Relaxed structures: LiZn2InSe4

In LiZn2InSe4 at 0.5 GPa, every Se atom was replaced by S or Te. Each began in the structure of LiZn2InSe4, and the atoms and the lattice relaxed at 0.5 GPa within its symmetry.

LiZn2InS4 (I-42m), at 0.5 GPa, relaxed in PBE:
{"group": "I-42m", "cell": {"a": 5.532, "c": 11.164}, "sites": [["In", "2b", 0, 0, 0.5], ["Li", "2a", 0, 0, 0], ["S", "8i", 0.2429, 0.2429, 0.1312], ["Zn", "4d", 0, 0.5, 0.25]]}

LiZn2InTe4 (I-42m), at 0.5 GPa, relaxed in PBE:
{"group": "I-42m", "cell": {"a": 6.266, "c": 12.654}, "sites": [["In", "2b", 0, 0, 0.5], ["Li", "2a", 0, 0, 0], ["Te", "8i", 0.2416, 0.2416, 0.1311], ["Zn", "4d", 0, 0.5, 0.25]]}
